Relaxed structures: ZrZn3

Films of ZrZn3 with (0001) faces were cut to different thicknesses. Each has the bulk's composition, and bare surfaces. The in-plane lattice was held at the bulk's, and all atoms relaxed.

The (0001) surface of ZrZn3 (P63/mmc), 4.3 Å film, relaxed in r2SCAN:
8
Lattice="5.8564 0 0 -2.9282 5.0718 0 0 0 15.1539" pbc="T T F"
Zn 2.928 1.506 6.25
Zn -1.305 4.319 6.25
Zn 1.305 4.319 6.25
Zr 0 1.691 6.909
Zr 2.928 3.381 8.245
Zn 1.624 0.753 8.904
Zn 4.233 0.753 8.904
Zn 0 3.565 8.904

The (0001) surface of ZrZn3 (P63/mmc), 4.3 Å film, relaxed in PBEsol:
8
Lattice="5.8108 0 0 -2.9054 5.0323 0 0 0 15.1539" pbc="T T F"
Zn 2.905 1.508 6.265
Zn -1.306 4.279 6.265
Zn 1.306 4.279 6.265
Zr 0 1.677 6.902
Zr 2.905 3.355 8.252
Zn 1.6 0.754 8.889
Zn 4.211 0.754 8.889
Zn 0 3.525 8.889

The (0001) surface of ZrZn3 (P63/mmc), 4.3 Å film, relaxed in r2SCAN+SOC:
8
Lattice="5.8562 0 0 -2.9281 5.0717 0 0 0 15.1539" pbc="T T F"
Zn 2.928 1.506 6.25
Zn -1.304 4.319 6.25
Zn 1.304 4.319 6.25
Zr 0 1.691 6.909
Zr 2.928 3.381 8.245
Zn 1.624 0.753 8.904
Zn 4.233 0.753 8.904
Zn 0 3.565 8.904

The (0001) surface of ZrZn3 (P63/mmc), 6.5 Å film, relaxed in r2SCAN:
12
Lattice="5.8564 0 0 -2.9282 5.0718 0 0 0 17.3078" pbc="T T F"
Zn 2.928 1.541 6.439
Zn -1.335 4.301 6.439
Zn 1.335 4.301 6.439
Zr 0 1.691 6.617
Zn 1.585 0.776 8.654
Zn 4.272 0.776 8.654
Zr 2.928 3.381 8.654
Zn 0 3.52 8.654
Zr 0 1.691 10.691
Zn 2.928 1.541 10.869
Zn -1.335 4.301 10.869
Zn 1.335 4.301 10.869

The (0001) surface of ZrZn3 (P63/mmc), 6.5 Å film, relaxed in PBEsol:
12
Lattice="5.8108 0 0 -2.9054 5.0323 0 0 0 17.3078" pbc="T T F"
Zn 2.905 1.542 6.456
Zn -1.335 4.261 6.456
Zn 1.335 4.261 6.456
Zr 0 1.677 6.617
Zn 1.56 0.777 8.654
Zn 4.251 0.777 8.654
Zr 2.905 3.355 8.654
Zn 0 3.479 8.654
Zr 0 1.677 10.691
Zn 2.905 1.542 10.852
Zn -1.335 4.261 10.852
Zn 1.335 4.261 10.852

The (0001) surface of ZrZn3 (P63/mmc), 6.5 Å film, relaxed in r2SCAN+SOC:
12
Lattice="5.8562 0 0 -2.9281 5.0717 0 0 0 17.3078" pbc="T T F"
Zn 2.928 1.542 6.439
Zn -1.335 4.301 6.439
Zn 1.335 4.301 6.439
Zr 0 1.691 6.618
Zn 1.586 0.775 8.654
Zn 4.27 0.775 8.654
Zr 2.928 3.381 8.654
Zn 0 3.522 8.654
Zr 0 1.691 10.69
Zn 2.928 1.542 10.869
Zn -1.335 4.301 10.869
Zn 1.335 4.301 10.869

The (0001) surface of ZrZn3 (P63/mmc), 8.6 Å film, relaxed in r2SCAN:
16
Lattice="5.8564 0 0 -2.9282 5.0718 0 0 0 19.4617" pbc="T T F"
Zn 2.928 1.515 6.455
Zn -1.312 4.314 6.455
Zn 1.312 4.314 6.455
Zr 0 1.691 6.6
Zr 2.928 3.381 8.536
Zn 1.549 0.797 8.696
Zn 4.308 0.797 8.696
Zn 0 3.479 8.696
Zn 2.928 1.593 10.766
Zn -1.38 4.275 10.766
Zn 1.38 4.275 10.766
Zr 0 1.691 10.926
Zr 2.928 3.381 12.861
Zn 1.616 0.758 13.006
Zn 4.24 0.758 13.006
Zn 0 3.557 13.006

The (0001) surface of ZrZn3 (P63/mmc), 8.6 Å film, relaxed in PBEsol:
16
Lattice="5.8108 0 0 -2.9054 5.0323 0 0 0 19.4617" pbc="T T F"
Zn 2.905 1.515 6.47
Zn -1.312 4.275 6.47
Zn 1.312 4.275 6.47
Zr 0 1.677 6.615
Zr 2.905 3.355 8.542
Zn 1.529 0.795 8.7
Zn 4.282 0.795 8.7
Zn 0 3.443 8.7
Zn 2.905 1.589 10.762
Zn -1.376 4.238 10.762
Zn 1.376 4.238 10.762
Zr 0 1.677 10.919
Zr 2.905 3.355 12.846
Zn 1.593 0.758 12.992
Zn 4.218 0.758 12.992
Zn 0 3.517 12.992

The (0001) surface of ZrZn3 (P63/mmc), 8.6 Å film, relaxed in r2SCAN+SOC:
16
Lattice="5.8562 0 0 -2.9281 5.0717 0 0 0 19.4617" pbc="T T F"
Zn 2.928 1.515 6.456
Zn -1.312 4.314 6.456
Zn 1.312 4.314 6.456
Zr 0 1.691 6.6
Zr 2.928 3.381 8.536
Zn 1.549 0.796 8.696
Zn 4.308 0.796 8.696
Zn 0 3.479 8.696
Zn 2.928 1.593 10.766
Zn -1.38 4.275 10.766
Zn 1.38 4.275 10.766
Zr 0 1.691 10.926
Zr 2.928 3.381 12.861
Zn 1.616 0.758 13.006
Zn 4.24 0.758 13.006
Zn 0 3.557 13.006

The (0001) surface of ZrZn3 (P63/mmc), 10.8 Å film, relaxed in r2SCAN:
20
Lattice="5.8564 0 0 -2.9282 5.0718 0 0 0 21.6156" pbc="T T F"
Zn 2.928 1.514 6.441
Zn -1.312 4.315 6.441
Zn 1.312 4.315 6.441
Zr 0 1.691 6.602
Zr 2.928 3.381 8.529
Zn 1.576 0.781 8.685
Zn 4.28 0.781 8.685
Zn 0 3.511 8.685
Zn 2.928 1.63 10.808
Zr 0 1.691 10.808
Zn -1.411 4.257 10.808
Zn 1.411 4.257 10.808
Zn 1.576 0.781 12.931
Zn 4.28 0.781 12.931
Zn 0 3.511 12.931
Zr 2.928 3.381 13.086
Zr 0 1.691 15.014
Zn 2.928 1.514 15.175
Zn -1.312 4.315 15.175
Zn 1.312 4.315 15.175

The (0001) surface of ZrZn3 (P63/mmc), 10.8 Å film, relaxed in PBEsol:
20
Lattice="5.8108 0 0 -2.9054 5.0323 0 0 0 21.6156" pbc="T T F"
Zn 2.905 1.516 6.457
Zn -1.313 4.274 6.457
Zn 1.313 4.274 6.457
Zr 0 1.677 6.627
Zr 2.905 3.355 8.541
Zn 1.557 0.778 8.694
Zn 4.254 0.778 8.694
Zn 0 3.475 8.694
Zn 2.905 1.624 10.808
Zr 0 1.677 10.808
Zn -1.407 4.22 10.808
Zn 1.407 4.22 10.808
Zn 1.557 0.778 12.922
Zn 4.254 0.778 12.922
Zn 0 3.475 12.922
Zr 2.905 3.355 13.075
Zr 0 1.677 14.989
Zn 2.905 1.516 15.159
Zn -1.313 4.274 15.159
Zn 1.313 4.274 15.159

The (0001) surface of ZrZn3 (P63/mmc), 10.8 Å film, relaxed in r2SCAN+SOC:
20
Lattice="5.8562 0 0 -2.9281 5.0717 0 0 0 21.6156" pbc="T T F"
Zn 2.928 1.514 6.441
Zn -1.311 4.315 6.441
Zn 1.311 4.315 6.441
Zr 0 1.691 6.602
Zr 2.928 3.381 8.53
Zn 1.576 0.781 8.685
Zn 4.28 0.781 8.685
Zn 0 3.511 8.685
Zn 2.928 1.63 10.808
Zr 0 1.691 10.808
Zn -1.411 4.257 10.808
Zn 1.411 4.257 10.808
Zn 1.576 0.781 12.93
Zn 4.28 0.781 12.93
Zn 0 3.511 12.93
Zr 2.928 3.381 13.086
Zr 0 1.691 15.013
Zn 2.928 1.514 15.175
Zn -1.311 4.315 15.175
Zn 1.311 4.315 15.175
